Relaxed structures: GeTiO3

In GeTiO3, every Ti atom was replaced by Zr, Sn or Hf. Each began in the structure of GeTiO3, and the atoms and the lattice relaxed within its symmetry.

GeHfO3 (Amm2), held on the lattice of GeTiO3, relaxed in PBE (VASP):
{"group": "Amm2", "cell": {"a": 3.775, "b": 5.59, "c": 5.994}, "sites": [["Ge", "2a", 0, 0, 0.9137], ["Hf", "2b", 0.5, 0, 0.4995], ["O", "2a", 0, 0, 0.5952], ["O", "4e", 0.5, 0.2259, 0.7993]]}
